Relaxed structures: Mg14CuAl

One point defect at a time was put into Mg14CuAl: Mg vacancy (next to 12 Mg); Al-on-Mg antisite (next to 2 Cu and 10 Mg); Al interstitial. The perfect cell has 48 atoms. Its lattice was held, and the atoms relaxed.

Mg14CuAl (P-6m2), relaxed in r2SCAN:
{"group": "P-6m2", "cell": {"a": 6.224, "c": 10.026}, "sites": [["Al", "1d", "1/3", "2/3", 0.5], ["Cu", "1c", "1/3", "2/3", 0], ["Mg", "2g", 0, 0, 0.2525], ["Mg", "3j", 0.3304, 0.1652, 0], ["Mg", "3k", 0.3337, 0.1669, 0.5], ["Mg", "6n", 0.0083, 0.5042, 0.2457]]}

A neutral Mg vacancy (next to 12 Mg) in Mg14CuAl (P-6m2), 48-atom cell, relaxed in r2SCAN:
{"group": "P31m", "cell": {"a": 10.78, "c": 10.026}, "sites": [["Al", "3c", 0, 0.3324, 0.5009], ["Cu", "3c", 0, 0.3205, 0.997], ["Mg", "1a", 0, 0, 0.2528], ["Mg", "2b", "1/3", "2/3", 0.252], ["Mg", "2b", "1/3", "2/3", 0.7481], ["Mg", "3c", 0, 0.4946, 0.2427], ["Mg", "3c", 0, 0.4954, 0.7568], ["Mg", "3c", 0, 0.8357, 0.504], ["Mg", "3c", 0, 0.8372, 0.9975], ["Mg", "6d", 0.161, 0.3302, 0.7534], ["Mg", "6d", 0.1632, 0.3327, 0.2472], ["Mg", "6d", 0.1659, 0.6658, 0.5], ["Mg", "6d", 0.1714, 0.6737, 0.9999]]}

A neutral Mg vacancy (next to 12 Mg) in Mg14CuAl (P-6m2), 48-atom cell, relaxed in PBEsol:
{"group": "P31m", "cell": {"a": 10.757, "c": 10.03}, "sites": [["Al", "3c", 0, 0.3332, 0.5008], ["Cu", "3c", 0, 0.3165, 0.9964], ["Mg", "1a", 0, 0, 0.2538], ["Mg", "2b", "1/3", "2/3", 0.2523], ["Mg", "2b", "1/3", "2/3", 0.7478], ["Mg", "3c", 0, 0.4943, 0.2403], ["Mg", "3c", 0, 0.4946, 0.7591], ["Mg", "3c", 0, 0.8359, 0.5048], ["Mg", "3c", 0, 0.838, 0.9972], ["Mg", "6d", 0.1604, 0.329, 0.7532], ["Mg", "6d", 0.1628, 0.332, 0.2474], ["Mg", "6d", 0.1655, 0.6653, 0.5], ["Mg", "6d", 0.1734, 0.6773, 0.9998]]}

A neutral Al-on-Mg antisite (next to 2 Cu and 10 Mg) in Mg14CuAl (P-6m2), 48-atom cell, relaxed in r2SCAN (doubtful: a reported test of magnetic order or of stability may not show what is said of it):
{"group": "Amm2", "cell": {"a": 10.026, "b": 18.671, "c": 10.78}, "sites": [["Al", "2a", 0, 0, 0.8353], ["Al", "2b", 0.5, 0, 0.3348], ["Al", "4e", 0.5, 0.1675, 0.8333], ["Cu", "2a", 0, 0, 0.2865], ["Cu", "4d", 0, 0.1362, 0.8563], ["Mg", "2b", 0.5, 0, 0.8345], ["Mg", "4c", 0.2052, 0, 0.4894], ["Mg", "4c", 0.2462, 0, 0.9989], ["Mg", "4d", 0, 0.0843, 0.085], ["Mg", "4d", 0, 0.1023, 0.6217], ["Mg", "4d", 0, 0.1327, 0.3517], ["Mg", "4d", 0, 0.2426, 0.0195], ["Mg", "4e", 0.5, 0.0802, 0.5748], ["Mg", "4e", 0.5, 0.0829, 0.0828], ["Mg", "4e", 0.5, 0.1735, 0.3337], ["Mg", "4e", 0.5, 0.2467, 0.5948], ["Mg", "8f", 0.1879, 0.2451, 0.7541], ["Mg", "8f", 0.2522, 0.0834, 0.7543], ["Mg", "8f", 0.2522, 0.1665, 0.5007], ["Mg", "8f", 0.255, 0.0819, 0.2488], ["Mg", "8f", 0.2558, 0.1666, 0.9985]]}

A neutral Al-on-Mg antisite (next to 2 Cu and 10 Mg) in Mg14CuAl (P-6m2), 48-atom cell, relaxed in PBEsol (doubtful: a reported test of magnetic order or of stability may not show what is said of it):
{"group": "Amm2", "cell": {"a": 10.03, "b": 18.631, "c": 10.757}, "sites": [["Al", "2a", 0, 0, 0.1634], ["Al", "2b", 0.5, 0, 0.6656], ["Al", "4e", 0.5, 0.1672, 0.1665], ["Cu", "2a", 0, 0, 0.7142], ["Cu", "4d", 0, 0.1359, 0.1432], ["Mg", "2b", 0.5, 0, 0.1659], ["Mg", "4c", 0.2026, 0, 0.5109], ["Mg", "4c", 0.247, 0, 0.0008], ["Mg", "4d", 0, 0.0843, 0.9151], ["Mg", "4d", 0, 0.1031, 0.3779], ["Mg", "4d", 0, 0.1321, 0.6473], ["Mg", "4d", 0, 0.2427, 0.9822], ["Mg", "4e", 0.5, 0.0802, 0.4252], ["Mg", "4e", 0.5, 0.0832, 0.9168], ["Mg", "4e", 0.5, 0.1733, 0.6663], ["Mg", "4e", 0.5, 0.2467, 0.4055], ["Mg", "8f", 0.1844, 0.2448, 0.246], ["Mg", "8f", 0.2521, 0.0834, 0.2458], ["Mg", "8f", 0.2525, 0.1666, 0.4994], ["Mg", "8f", 0.2547, 0.082, 0.7511], ["Mg", "8f", 0.2556, 0.1667, 0.0016]]}

A neutral Al interstitial in Mg14CuAl (P-6m2), 48-atom cell, relaxed in r2SCAN (doubtful: a reported test of magnetic order or of stability may not show what is said of it):
49
Lattice="0 0 10.0262 -9.3355 5.3898 0 0 -10.7797 0" pbc="T T T"
Mg -1.942 -9.65 0.05
Mg -3.505 -6.979 0.05
Mg -0.584 -6.374 0.05
Mg -7.424 -5.206 0.05
Mg -4.622 -4.203 0.05
Cu -1.783 -4.008 0.05
Cu -8.952 -3.27 0.05
Mg -6.514 -1.699 0.05
Mg -0.295 -1.737 0.05
Mg -3.337 -1.562 0.05
Al -4.872 1.112 0.05
Mg -7.886 1.216 0.05
Cu -6.168 3.306 0.05
Mg -0.097 -10.486 2.404
Mg -3.047 -5.129 2.421
Mg -4.781 -7.883 2.539
Mg -1.622 -7.835 2.541
Mg -7.949 -2.473 2.501
Mg -1.696 -2.43 2.549
Mg -6.34 0.226 2.5
Mg -7.802 3.082 2.48
Mg -0.058 -5.017 2.613
Mg -4.797 -2.456 2.617
Mg -3.26 0.221 2.6
Mg -6.151 -5.186 2.66
Mg -1.616 -9.633 5.063
Al -6.282 -6.94 5.063
Mg -3.205 -6.913 5.063
Al -0.088 -6.912 5.063
Mg -7.868 -4.257 5.063
Mg -4.661 -4.24 5.063
Mg -1.643 -4.219 5.063
Mg -6.392 -1.543 5.063
Al -3.215 -1.546 5.063
Mg -0.089 -1.511 5.063
Mg -4.784 1.121 5.063
Mg -7.829 1.235 5.063
Mg -6.151 -5.186 7.466
Mg -0.058 -5.017 7.514
Mg -4.797 -2.456 7.51
Mg -3.26 0.221 7.527
Mg -4.781 -7.883 7.587
Mg -1.622 -7.835 7.585
Mg -7.949 -2.473 7.625
Mg -1.696 -2.43 7.577
Mg -6.34 0.226 7.626
Mg -7.802 3.082 7.647
Mg -0.097 -10.486 7.722
Mg -3.047 -5.129 7.705

A neutral Al interstitial in Mg14CuAl (P-6m2), 48-atom cell, relaxed in PBEsol (doubtful: a reported test of magnetic order or of stability may not show what is said of it):
49
Lattice="0 0 10.0295 -9.3156 5.3783 0 0 -10.7567 0" pbc="T T T"
Mg -1.931 -9.621 0.05
Mg -3.522 -6.962 0.05
Mg -0.613 -6.351 0.05
Mg -7.396 -5.206 0.05
Mg -4.609 -4.184 0.05
Cu -1.796 -3.983 0.05
Cu -8.913 -3.25 0.05
Mg -6.505 -1.697 0.05
Mg -0.295 -1.735 0.05
Mg -3.324 -1.558 0.05
Al -4.871 1.096 0.05
Mg -7.884 1.198 0.05
Cu -6.169 3.267 0.05
Mg -0.089 -10.46 2.401
Mg -3.04 -5.118 2.418
Mg -4.773 -7.865 2.543
Mg -1.621 -7.818 2.541
Mg -7.931 -2.465 2.503
Mg -1.687 -2.427 2.548
Mg -6.329 0.224 2.507
Mg -7.783 3.073 2.472
Mg -0.057 -5.013 2.619
Mg -4.784 -2.447 2.616
Mg -3.246 0.221 2.602
Mg -6.14 -5.167 2.666
Mg -1.607 -9.611 5.065
Al -6.271 -6.928 5.065
Mg -3.195 -6.897 5.065
Al -0.09 -6.9 5.065
Mg -7.852 -4.247 5.065
Mg -4.647 -4.227 5.065
Mg -1.637 -4.211 5.065
Mg -6.376 -1.543 5.065
Al -3.201 -1.544 5.065
Mg -0.084 -1.506 5.065
Mg -4.77 1.12 5.065
Mg -7.811 1.231 5.065
Mg -6.14 -5.167 7.464
Mg -0.057 -5.013 7.511
Mg -4.784 -2.447 7.514
Mg -3.246 0.221 7.528
Mg -4.773 -7.865 7.587
Mg -1.621 -7.818 7.589
Mg -7.931 -2.465 7.626
Mg -1.687 -2.427 7.582
Mg -6.329 0.224 7.623
Mg -0.089 -10.46 7.728
Mg -3.04 -5.118 7.712
Mg -7.783 3.073 7.658
